Monoclinic Br2ICl from first principles

This crystal was built from BrCl (Cmc21) by replacing 50% of the Cl by I in an ordered pattern.

How was it computed?
The geometry is from rVV10 (VASP, 370 eV cutoff) under symmetry constraints. Values from the hybrid HSE06+D3(BJ) (our DFT code) follow a separate relaxation.

Computing times, on virtual CPUs of a shared AMD EPYC server
Method | k-points | One run
rVV10 (VASP) | 6×6×6 | not given
r2SCAN+D3(BJ) (our DFT code) | 6×6×6 | 54 s on 1 CPU
TASK (VASP) | 6×6×6 | not given
DD-PBE0 (our DFT code) | 4×4×4 | 53 s on 2 CPUs
HSE06+D3(BJ) (our DFT code) | 4×4×4 | 54 s on 2 CPUs
One run is the wall time to compute the 8-atom cell from scratch, at fixed geometry with those k-points, plus any analysis of its bands, orbitals and charges, which differs between methods. One run of DD-PBE0 (our DFT code) leaves out the run for its permittivity. Semilocal runs correct the energies, forces and stresses of HSE06+D3(BJ) (our DFT code) for a coarse k-mesh, and a single run's time leaves them out.

Spin-orbit coupling is left out of the properties listed below, though the crystal holds I. The formation energy's elemental references include the Br2 molecule and the I2 molecule. HSE06+D3(BJ) (our DFT code): In tests on layered crystals, this functional made a layer's own lattice about 1% too small, and put the layers about 3% too close. The HSE06+D3(BJ) k-mesh is coarse, which can put its gap about 0.05 eV off. The geometry comes from the rVV10 functional, which tends to make lattice constants too large, by up to about 3%.

Where are the atoms?
The crystal is monoclinic (C2/m). Its primitive cell in extended XYZ format, in Å:
8
Lattice="0.0261 4.5026 0 0 0 -6.7767 -8.508 2.2059 3.3884" pbc="T T T"
I -1.991 3.918 -3.388
I -6.452 5.042 -3.388
Cl -2.289 1.45 0
Cl -6.18 3.008 0
Br -8.375 4.55 0
Br -0.068 4.41 0
Br -4.235 2.229 -3.388
Br -4.222 4.48 0

What does the calculation predict?
Band gap (eV): rVV10 gives 0.90, HSE06+D3(BJ) gives 2.08
Formation energy (eV/atom): rVV10 gives −0.429, HSE06+D3(BJ) gives −0.318
Volume per atom (Å³): rVV10 gives 32.50, HSE06+D3(BJ) gives 32.11
Bulk modulus (GPa): rVV10 gives 15, HSE06+D3(BJ) gives 11

In rVV10 the gap is nearly direct in this ordered cell; the valence edge is mainly I p and Br p; the conduction edge is mainly Br p and I p. LDA in our DFT code disagrees on the volume per atom, giving 29.09 Å³. The machine-learned potential PET-OMAD-S+D3(BJ) disagrees on the volume per atom, giving 29.23 Å³.

What is known of its stability?
At 0 K, rVV10 finds no imaginary vibration at the zone centre, though HSE06+D3(BJ) finds it unstable, with imaginary vibration at the zone centre (down to 63i cm⁻¹). Its rVV10 energy of mixing from BrCl and BrI in the Cmcm structure is −19 meV/atom.